Crystal record: Hf2MoN3 (P-3m1)

Hf2MoN3 was modelled from Ti2MoN3 (P-3m1; itself made from TiN by substitution) by replacing Ti by Hf.

The geometry is from PBEsol (VASP, 520 eV cutoff) under symmetry constraints. Values from the machine-learned potential PET-MAD-S 1.6 follow a separate relaxation.

Computing times, on virtual CPUs of a shared server
Method | k-points | One run
PBEsol (VASP) | 15×15×5 | 4.4 min on 1 CPU
LAK (VASP) | 15×15×5 | 5.3 min on 4 CPUs
PET-MAD-S 1.6 | n/a | under 1 s on 1 CPU
One run is the wall time to compute the 6-atom cell from scratch, at fixed geometry with those k-points, plus any analysis of its bands, orbitals and charges, which differs between methods.

A machine-learned potential finds that this structure, once disturbed, distorts and gains at least 14 meV per atom. The density of states is a broadened average over interpolated bands, and can be 20% or more from the value at the Fermi level itself.

The crystal is trigonal (P-3m1). Its primitive cell in extended XYZ format, in Å:
6
Lattice="3.1588 0 0 -1.5794 2.7356 0 0 0 7.5278" pbc="T T T"
N 0 0 0
N 1.579 0.912 2.535
N 0 1.824 4.993
Hf 1.579 0.912 6.204
Hf 0 1.824 1.324
Mo 0 0 3.764

Property | Method and value
Formation energy (eV/atom) | PBEsol gives −1.425, PET-MAD-S 1.6 gives −1.398
Volume per atom (Å³) | PBEsol gives 10.84, PET-MAD-S 1.6 gives 11.14
Bulk modulus (GPa) | PET-MAD-S 1.6 gives 243
Density of states at E_F (states/eV per atom) | PBEsol gives 0.44

It has no band gap in PBEsol, and the states at the Fermi level are mainly Mo d and Hf d.

At 0 K, PET-MAD-S 1.6 finds it unstable, with imaginary vibration in a supercell of 24 atoms (down to 61i cm⁻¹).